Relaxed structures: AuSn2Sb2

In AuSn2Sb2, every Sb atom was replaced by In or Bi. Each began in the structure of AuSn2Sb2, and the atoms and the lattice relaxed within its symmetry.

AuSn2Sb2 (C222), unstable to distortion according to a learned potential, relaxed in r2SCAN+D3(BJ) (doubtful: the cells may differ in a second way, such as a distortion that only some of them made, so their differences needn't come from the stated change):
{"group": "C222", "cell": {"a": 6.361, "b": 12.3, "c": 6.603}, "sites": [["Au", "2a", 0, 0, 0], ["Au", "2c", 0, 0.5, 0.5], ["Sb", "8l", 0.1797, 0.3636, 0.1535], ["Sn", "8l", 0.1746, 0.1332, 0.6541]]}

AuSn2In2 (C222), relaxed in PBEsol:
{"group": "C222", "cell": {"a": 6.551, "b": 11.65, "c": 6.399}, "sites": [["Au", "2a", 0, 0, 0], ["Au", "2c", 0, 0.5, 0.5], ["In", "8l", 0.1648, 0.3678, 0.1662], ["Sn", "8l", 0.1657, 0.1298, 0.6669]]}

AuSn2In2 (C222), relaxed in r2SCAN+D3(BJ):
{"group": "C222", "cell": {"a": 6.538, "b": 11.787, "c": 6.365}, "sites": [["Au", "2a", 0, 0, 0], ["Au", "2c", 0, 0.5, 0.5], ["In", "8l", 0.1673, 0.3668, 0.1667], ["Sn", "8l", 0.1681, 0.1311, 0.6672]]}

AuSn2Bi2 (C222), unstable to distortion according to a learned potential, relaxed in PBEsol:
{"group": "C222", "cell": {"a": 6.606, "b": 12.325, "c": 6.665}, "sites": [["Au", "2a", 0, 0, 0], ["Au", "2c", 0, 0.5, 0.5], ["Bi", "8l", 0.1671, 0.3702, 0.1741], ["Sn", "8l", 0.1647, 0.1314, 0.6689]]}

AuSn2Bi2 (C222), unstable to distortion according to a learned potential, relaxed in r2SCAN+D3(BJ):
{"group": "C222", "cell": {"a": 6.56, "b": 12.493, "c": 6.681}, "sites": [["Au", "2a", 0, 0, 0], ["Au", "2c", 0, 0.5, 0.5], ["Bi", "8l", 0.172, 0.3694, 0.1718], ["Sn", "8l", 0.1682, 0.133, 0.6646]]}

AuSn2Bi2 (C222), held on the lattice of AuSn2Sb2, relaxed in r2SCAN:
{"group": "C222", "cell": {"a": 6.409, "b": 12.394, "c": 6.656}, "sites": [["Au", "2a", 0, 0, 0], ["Au", "2c", 0, 0.5, 0.5], ["Bi", "8l", 0.1701, 0.3688, 0.1724], ["Sn", "8l", 0.167, 0.134, 0.6646]]}

AuSn2Bi2 (C222), held on the lattice of AuSn2Sb2, relaxed in PBEsol:
{"group": "C222", "cell": {"a": 6.43, "b": 12.084, "c": 6.543}, "sites": [["Au", "2a", 0, 0, 0], ["Au", "2c", 0, 0.5, 0.5], ["Bi", "8l", 0.1644, 0.3688, 0.1745], ["Sn", "8l", 0.1618, 0.1336, 0.6686]]}

AuSn2Bi2 (C222), held on the lattice of AuSn2Sb2, relaxed in r2SCAN+D3(BJ):
{"group": "C222", "cell": {"a": 6.361, "b": 12.302, "c": 6.601}, "sites": [["Au", "2a", 0, 0, 0], ["Au", "2c", 0, 0.5, 0.5], ["Bi", "8l", 0.1689, 0.3683, 0.1725], ["Sn", "8l", 0.1657, 0.1345, 0.6648]]}
